Relaxed structures: Zn4SSe2Te

One point defect at a time was put into Zn4SSe2Te: Te-on-Zn antisite (next to 2 S and 2 Se); Zn interstitial. The perfect cell has 32 atoms. Its lattice was held, and the atoms relaxed.

Zn4SSe2Te (Amm2), relaxed in HSE06:
{"group": "Amm2", "cell": {"a": 4.065, "b": 8.134, "c": 11.494}, "sites": [["S", "2b", 0.5, 0, 0.2499], ["Se", "4d", 0, 0.2478, 0.5003], ["Te", "2b", 0.5, 0, 0.7488], ["Zn", "2a", 0, 0, 0.3673], ["Zn", "2a", 0, 0, 0.8861], ["Zn", "4e", 0.5, 0.2329, 0.1237]]}

Zn4SSe2Te (Amm2), relaxed in r2SCAN+D4:
{"group": "Amm2", "cell": {"a": 4.026, "b": 8.054, "c": 11.381}, "sites": [["S", "2b", 0.5, 0, 0.2499], ["Se", "4d", 0, 0.2475, 0.5002], ["Te", "2b", 0.5, 0, 0.7489], ["Zn", "2a", 0, 0, 0.367], ["Zn", "2a", 0, 0, 0.8863], ["Zn", "4e", 0.5, 0.2326, 0.1237]]}

A neutral Te-on-Zn antisite (next to 2 S and 2 Se) in Zn4SSe2Te (Amm2), 32-atom cell, spin-polarized, relaxed in HSE06:
{"group": "Imm2", "cell": {"a": 8.134, "b": 16.262, "c": 11.494}, "sites": [["S", "4d", 0, 0.1518, 0.2322], ["S", "4d", 0, 0.3783, 0.2561], ["Se", "4c", 0.2463, 0.5, 0.0103], ["Se", "4c", 0.2484, 0.5, 0.505], ["Se", "8e", 0.2458, 0.2458, 0.5], ["Te", "2a", 0, 0, 0.3033], ["Te", "4d", 0, 0.1253, 0.7538], ["Te", "4d", 0, 0.3768, 0.7521], ["Zn", "2a", 0, 0, 0.8902], ["Zn", "2b", 0, 0.5, 0.3726], ["Zn", "2b", 0, 0.5, 0.8955], ["Zn", "4d", 0, 0.2511, 0.8878], ["Zn", "4d", 0, 0.258, 0.373], ["Zn", "8e", 0.2319, 0.3765, 0.1302], ["Zn", "8e", 0.2417, 0.1301, 0.1192]]}

A neutral Te-on-Zn antisite (next to 2 S and 2 Se) in Zn4SSe2Te (Amm2), 32-atom cell, spin-polarized, relaxed in PBEsol (doubtful):
{"group": "Imm2", "cell": {"a": 8.034, "b": 16.063, "c": 11.351}, "sites": [["S", "4d", 0, 0.1517, 0.2263], ["S", "4d", 0, 0.377, 0.2579], ["Se", "4c", 0.2436, 0.5, 0.0127], ["Se", "4c", 0.2479, 0.5, 0.5042], ["Se", "8e", 0.2448, 0.2446, 0.4998], ["Te", "2a", 0, 0, 0.3062], ["Te", "4d", 0, 0.1258, 0.7545], ["Te", "4d", 0, 0.3769, 0.7519], ["Zn", "2a", 0, 0, 0.8898], ["Zn", "2b", 0, 0.5, 0.3722], ["Zn", "2b", 0, 0.5, 0.8942], ["Zn", "4d", 0, 0.2517, 0.8888], ["Zn", "4d", 0, 0.2554, 0.372], ["Zn", "8e", 0.2306, 0.3762, 0.1324], ["Zn", "8e", 0.2434, 0.1299, 0.118]]}

A neutral Te-on-Zn antisite (next to 2 S and 2 Se) in Zn4SSe2Te (Amm2), 32-atom cell, spin-polarized, relaxed in r2SCAN:
{"group": "Imm2", "cell": {"a": 8.085, "b": 16.171, "c": 11.425}, "sites": [["S", "4d", 0, 0.1216, 0.2564], ["S", "4d", 0, 0.3466, 0.2303], ["Se", "4c", 0.2456, 0, 0.0116], ["Se", "4c", 0.2482, 0, 0.5048], ["Se", "8e", 0.2453, 0.2546, 0.4998], ["Te", "2b", 0, 0.5, 0.3019], ["Te", "4d", 0, 0.1231, 0.7523], ["Te", "4d", 0, 0.3746, 0.7543], ["Zn", "2a", 0, 0, 0.3726], ["Zn", "2a", 0, 0, 0.8962], ["Zn", "2b", 0, 0.5, 0.8903], ["Zn", "4d", 0, 0.2421, 0.3727], ["Zn", "4d", 0, 0.2486, 0.8882], ["Zn", "8e", 0.2317, 0.1237, 0.1309], ["Zn", "8e", 0.2421, 0.3698, 0.1188]]}

A neutral Te-on-Zn antisite (next to 2 S and 2 Se) in Zn4SSe2Te (Amm2), 32-atom cell, spin-polarized, relaxed in r2SCAN+D4:
{"group": "Imm2", "cell": {"a": 8.054, "b": 16.106, "c": 11.381}, "sites": [["S", "4d", 0, 0.1215, 0.2562], ["S", "4d", 0, 0.3462, 0.2302], ["Se", "4c", 0.247, 0, 0.0112], ["Se", "4c", 0.2479, 0, 0.5048], ["Se", "8e", 0.245, 0.2546, 0.4998], ["Te", "2b", 0, 0.5, 0.3012], ["Te", "4d", 0, 0.123, 0.7525], ["Te", "4d", 0, 0.3745, 0.7544], ["Zn", "2a", 0, 0, 0.3726], ["Zn", "2a", 0, 0, 0.8967], ["Zn", "2b", 0, 0.5, 0.8905], ["Zn", "4d", 0, 0.2419, 0.3727], ["Zn", "4d", 0, 0.2486, 0.8885], ["Zn", "8e", 0.2318, 0.1237, 0.1308], ["Zn", "8e", 0.2421, 0.3699, 0.1189]]}

A neutral Zn interstitial in Zn4SSe2Te (Amm2), 32-atom cell, relaxed in HSE06:
33
Lattice="0 -8.1336 0 8.1308 -4.0668 5.747 -8.1308 -4.0668 5.747" pbc="T T T"
Zn 0.062 -7.523 1.208
Zn 0.062 -1.874 1.943
Zn 0.062 -4.163 2.084
Te -1.941 -8.158 2.881
Te 2.064 -8.158 2.881
S -2.171 -4.288 3.125
S 2.294 -4.288 3.125
Zn -5.963 -5.806 4.232
Zn -1.96 -10.411 4.335
Zn 2.083 -10.411 4.335
Zn -6.025 -10.187 4.319
Zn -2.062 -6.119 4.541
Zn 2.186 -6.119 4.541
Se -4.013 -10.129 5.74
Se 4.136 -10.129 5.74
Se -8.069 -9.616 5.706
Se 0.062 -10.119 5.751
Se -4.123 -6.17 5.841
Se 4.247 -6.17 5.841
Se 0.062 -6.129 5.81
Zn -4.021 -12.187 7.036
Zn 4.144 -12.187 7.036
Zn 0.062 -12.167 7.062
Zn -4.04 -8.183 7.333
Zn 4.163 -8.183 7.333
Zn 0.062 -8.107 7.322
Te -1.992 -12.089 8.613
Te 2.115 -12.089 8.613
S -2.01 -7.983 8.559
S 2.133 -7.983 8.559
Zn -2.044 -9.873 9.978
Zn -1.983 -14.254 10.066
Se 0.062 -9.36 11.051

A neutral Zn interstitial in Zn4SSe2Te (Amm2), 32-atom cell, relaxed in PBEsol:
33
Lattice="0 -8.0344 0 8.0315 -4.0172 5.6755 -8.0315 -4.0172 5.6755" pbc="T T T"
Zn 0.061 -7.641 1.092
Zn 0.061 -4.108 1.955
Zn 0.061 -1.832 2.384
Te -1.945 -8.002 2.819
Te 2.067 -8.002 2.819
S -2.16 -4.206 3.012
S 2.282 -4.206 3.012
Zn -1.929 -10.256 4.239
Zn 2.051 -10.256 4.239
Zn -5.925 -5.714 4.187
Zn -5.935 -10.031 4.268
Zn -2.026 -5.988 4.451
Zn 2.148 -5.988 4.451
Se -7.971 -9.613 5.643
Se -3.933 -9.985 5.652
Se 0.061 -9.953 5.69
Se 4.055 -9.985 5.652
Se -4.058 -6.092 5.742
Se 4.179 -6.092 5.742
Se 0.061 -6.029 5.718
Zn -3.947 -12.037 6.91
Zn 4.069 -12.037 6.91
Zn 0.061 -11.998 6.963
Zn -3.933 -8.072 7.238
Zn 4.055 -8.072 7.238
Zn 0.061 -7.982 7.238
Te -1.968 -11.921 8.499
Te 2.09 -11.921 8.499
S -1.949 -7.864 8.488
S 2.071 -7.864 8.488
Zn -1.974 -14.048 9.943
Zn -1.985 -9.731 9.863
Se 0.061 -9.661 11.102

A neutral Zn interstitial in Zn4SSe2Te (Amm2), 32-atom cell, relaxed in r2SCAN:
33
Lattice="0 -8.0853 0 8.0854 -4.0426 5.7127 -8.0854 -4.0426 5.7127" pbc="T T T"
Zn 0.061 -7.5 1.197
Zn 0.061 -1.852 1.96
Zn 0.061 -4.122 2.071
Te -1.937 -8.11 2.863
Te 2.06 -8.11 2.863
S -2.157 -4.265 3.106
S 2.28 -4.265 3.106
Zn -5.928 -5.765 4.198
Zn -1.948 -10.348 4.306
Zn 2.071 -10.348 4.306
Zn -5.995 -10.122 4.297
Zn -2.051 -6.084 4.515
Zn 2.173 -6.084 4.515
Se -3.991 -10.068 5.705
Se 0.061 -10.054 5.719
Se 4.114 -10.068 5.705
Se -8.024 -9.564 5.686
Se -4.104 -6.136 5.803
Se 0.061 -6.09 5.773
Se 4.227 -6.136 5.803
Zn -3.996 -12.117 6.987
Zn 0.061 -12.093 7.016
Zn 4.118 -12.117 6.987
Zn -4.02 -8.134 7.291
Zn 0.061 -8.056 7.282
Zn 4.142 -8.134 7.291
S -2 -7.927 8.507
S 2.122 -7.927 8.507
Te -1.981 -12.016 8.558
Te 2.103 -12.016 8.558
Zn -2.035 -9.808 9.911
Zn -1.967 -14.164 10.01
Se 0.061 -9.341 10.989

A neutral Zn interstitial in Zn4SSe2Te (Amm2), 32-atom cell, relaxed in r2SCAN+D4:
33
Lattice="0 -8.0538 0 8.053 -4.0269 5.6903 -8.053 -4.0269 5.6903" pbc="T T T"
Zn 0.061 -7.462 1.192
Zn 0.061 -1.841 1.965
Zn 0.061 -4.108 2.07
Te -1.932 -8.075 2.85
Te 2.054 -8.075 2.85
S -2.148 -4.254 3.094
S 2.27 -4.254 3.094
Zn -5.904 -5.743 4.181
Zn -1.936 -10.308 4.281
Zn 2.058 -10.308 4.281
Zn -5.974 -10.083 4.28
Zn -2.044 -6.065 4.505
Zn 2.166 -6.065 4.505
Se -3.973 -10.026 5.677
Se 0.061 -10.01 5.695
Se 4.095 -10.026 5.677
Se -7.992 -9.513 5.66
Se -4.092 -6.116 5.784
Se 0.061 -6.069 5.753
Se 4.214 -6.116 5.784
Zn -3.978 -12.068 6.954
Zn 4.1 -12.068 6.954
Zn 0.061 -12.044 6.985
Zn -4.006 -8.108 7.263
Zn 4.128 -8.108 7.263
Zn 0.061 -8.028 7.258
Te -1.973 -11.968 8.522
Te 2.095 -11.968 8.522
S -1.992 -7.896 8.473
S 2.114 -7.896 8.473
Zn -2.027 -9.77 9.872
Zn -1.957 -14.11 9.97
Se 0.061 -9.307 10.952
